Magnetic moments of Sc4Mn2Al2Sn3 (Ibam)

The starting structure is that of Sc6Sn5 (Ibam), with the Sc on one of its sites replaced by Mn, and the Sn on one of its sites replaced by Al.

Method
VASP relaxed the atoms and the lattice in PBE, with PBE PAW potentials (Al, Sc_sv, Mn_pv, Sn_d), a 520 eV cutoff, Gaussian smearing of 0.1 eV and 5×5×5 k-points along the computed cell's own vectors. The spins are collinear and spin–orbit coupling is left out, so no moment has an orbital part. An atom's moment is the part within a sphere round it, so the atoms' moments needn't add up to the cell's. In a test, such moments on V to Ni lay typically 0.2 to 0.4 μB from measured ordered moments. In a test, a search of spin orders like the one below ended with antiparallel spins for three in four known antiferromagnets, and with parallel ones for seven in eight ferromagnets.

Computing times, on virtual CPUs of a shared Intel Xeon server
Method | k-points | Work | Runs | Total CPU time
PBE (VASP) | 5×5×5 | 1 cell of 22 atoms, relaxed | 7 | 14 h
A total includes any relaxation, mostly from another method's geometry, and further runs for band edges, spin states, other properties or references, whose cells and meshes can differ.

A machine-learned potential finds that the relaxed structure, once disturbed, distorts and gains about 30 meV per atom or more. The PBE formation energy is against the pure elements, each relaxed by the same method, and has no fitted corrections. In a test on known compounds, such values lay typically 0.05 eV per atom from measured enthalpies, and over 0.18 in one case of ten. It doesn't show whether the crystal is stable against other compounds.

Structure
The crystal is orthorhombic (Ibam). Its 22-atom cell in extended XYZ format, in Å:
22
Lattice="0 0 5.9112 8.1925 0 0 -4.0962 9.2804 2.9556" pbc="T T T"
Al 3.343 1.008 5.911
Al 0.753 8.273 2.956
Al 4.85 1.008 2.956
Al -0.753 8.273 5.911
Sc 0 5.932 7.389
Sc 4.096 3.348 1.478
Sc 4.096 3.348 4.433
Sc 0 5.932 4.433
Sc 1.009 2.597 5.911
Sc 3.088 6.684 2.956
Sc -1.009 2.597 2.956
Sc 5.105 6.684 5.911
Mn 1.976 7.991 5.911
Mn 2.12 1.29 2.956
Mn -1.976 7.991 2.956
Mn 6.073 1.29 5.911
Sn 2.532 5.381 5.911
Sn 1.564 3.9 2.956
Sn 5.661 5.381 2.956
Sn -1.564 3.9 5.911
Sn 0 0 1.478
Sn 0 0 4.433

Spin moments in μB, in the same order of atoms:
PBE: 0.03 −0.03 −0.03 0.03 0.00 0.00 0.00 0.00 0.10 −0.10 −0.10 0.10 3.22 −3.22 −3.22 3.22 0.00 0.00 0.00 0.00 0.00 0.00

Results
Net spin moment of the 22-atom cell: PBE gives 0.00 μB
Formation energy: PBE gives −0.334 eV/atom
Volume: PBE gives 20.43 Å³ per atom

In PBE the state given has antiparallel spins that cancel, and no gap or one of under 0.1 eV. Its spins started with sizes of 4 μB on Mn. The crystal was first relaxed from a start with parallel spins, and two other patterns of signs were then tried at that geometry. The lower lay 27 meV per atom of Mn below the first state, so it was relaxed in its turn and is the one given. The first had parallel spins, with a net moment of 11.20 μB for this cell. An order that wasn't tried may lie lower. The relaxation kept the symmetry of the atoms and their starting spins. Any distortions of under 0.02 Å were then averaged out.